Relaxed structures: SnTeS4

In SnTeS4, every Sn atom was replaced by Ge, Zr or Pb. Each began in the structure of SnTeS4, and the atoms and the lattice relaxed within its symmetry.

SnTeS4 (P2/m), relaxed in r2SCAN+D3(BJ) (VASP):
{"group": "P2/m", "cell": {"a": 5.933, "b": 3.72, "c": 6.472, "beta": 90.04}, "sites": [["S", "2m", 0.2565, 0, 0.6783], ["S", "2n", 0.2491, 0.5, 0.1563], ["Sn", "1a", 0, 0, 0], ["Te", "1f", 0, 0.5, 0.5]]}

GeTeS4 (P2/m), relaxed in rev-vdW-DF2 (VASP):
{"group": "P2/m", "cell": {"a": 5.824, "b": 3.604, "c": 6.328, "beta": 90.32}, "sites": [["Ge", "1a", 0, 0, 0], ["S", "2m", 0.2623, 0, 0.6963], ["S", "2n", 0.2456, 0.5, 0.1453], ["Te", "1f", 0, 0.5, 0.5]]}

PbTeS4 (P2/m), relaxed in r2SCAN+D3(BJ) (VASP):
{"group": "P2/m", "cell": {"a": 5.838, "b": 3.811, "c": 6.526, "beta": 91.49}, "sites": [["Pb", "1a", 0, 0, 0], ["S", "2m", 0.2676, 0, 0.6653], ["S", "2n", 0.2658, 0.5, 0.1732], ["Te", "1f", 0, 0.5, 0.5]]}

PbTeS4 (P2/m), relaxed in rev-vdW-DF2 (VASP):
{"group": "P2/m", "cell": {"a": 5.563, "b": 3.873, "c": 6.59, "beta": 93.02}, "sites": [["Pb", "1a", 0, 0, 0], ["S", "2m", 0.2856, 0, 0.6663], ["S", "2n", 0.2849, 0.5, 0.1812], ["Te", "1f", 0, 0.5, 0.5]]}

GeTeS4 (P2/m), held on the lattice of SnTeS4, relaxed in r2SCAN+D3(BJ) (VASP):
{"group": "P2/m", "cell": {"a": 5.933, "b": 3.721, "c": 6.471, "beta": 90.06}, "sites": [["Ge", "1a", 0, 0, 0], ["S", "2m", 0.2434, 0, 0.6987], ["S", "2n", 0.2332, 0.5, 0.143], ["Te", "1f", 0, 0.5, 0.5]]}

GeTeS4 (P2/m), held on the lattice of SnTeS4, relaxed in rev-vdW-DF2 (VASP):
{"group": "P2/m", "cell": {"a": 5.845, "b": 3.749, "c": 6.504, "beta": 90.22}, "sites": [["Ge", "1a", 0, 0, 0], ["S", "2m", 0.2522, 0, 0.6974], ["S", "2n", 0.2402, 0.5, 0.1438], ["Te", "1f", 0, 0.5, 0.5]]}
